Relaxed structures: Ge

One point defect at a time was put into strained Ge: Ge vacancy (site 1 of 2); H interstitial. The perfect cell has 32 atoms. Its lattice was held, and the atoms relaxed.

Ge (R-3), under +1% of biaxial strain in the (0001) plane, relaxed in PBE (GPAW):
{"group": "R-3", "cell": {"a": 10.121, "c": 5.932}, "sites": [["Ge", "6c", 0, 0, 0.2837], ["Ge", "18f", 0.0382, 0.7711, 0.2393]]}

A neutral Ge vacancy (site 1 of 2) in Ge (R-3), under +1% of biaxial strain in the (0001) plane, 32-atom cell, relaxed in PBE (GPAW):
{"group": "R3", "cell": {"a": 10.121, "c": 23.729}, "sites": [["Ge", "3a", 0, 0, 0.0684], ["Ge", "3a", 0, 0, 0.1847], ["Ge", "3a", 0, 0, 0.3165], ["Ge", "3a", 0, 0, 0.4269], ["Ge", "3a", 0, 0, 0.5745], ["Ge", "3a", 0, 0, 0.6827], ["Ge", "3a", 0, 0, 0.9589], ["Ge", "9b", 0.0097, 0.7775, 0.806], ["Ge", "9b", 0.0275, 0.7642, 0.557], ["Ge", "9b", 0.0288, 0.7632, 0.3106], ["Ge", "9b", 0.0408, 0.7688, 0.0647], ["Ge", "9b", 0.0956, 0.4022, 0.1067], ["Ge", "9b", 0.1047, 0.3977, 0.3536], ["Ge", "9b", 0.1099, 0.3974, 0.604], ["Ge", "9b", 0.1109, 0.381, 0.853]]}

A neutral H interstitial in Ge (R-3), under +1% of biaxial strain in the (0001) plane, 32-atom cell, relaxed in PBE (GPAW):
{"group": "R-3", "cell": {"a": 10.121, "c": 23.729}, "sites": [["Ge", "6c", 0, 0, 0.0741], ["Ge", "6c", 0, 0, 0.1962], ["Ge", "6c", 0, 0, 0.3055], ["Ge", "6c", 0, 0, 0.4456], ["Ge", "18f", 0.0316, 0.7671, 0.4349], ["Ge", "18f", 0.0366, 0.7675, 0.9344], ["Ge", "18f", 0.0404, 0.7709, 0.6854], ["Ge", "18f", 0.0435, 0.7742, 0.1862], ["H", "3a", 0, 0, 0]]}
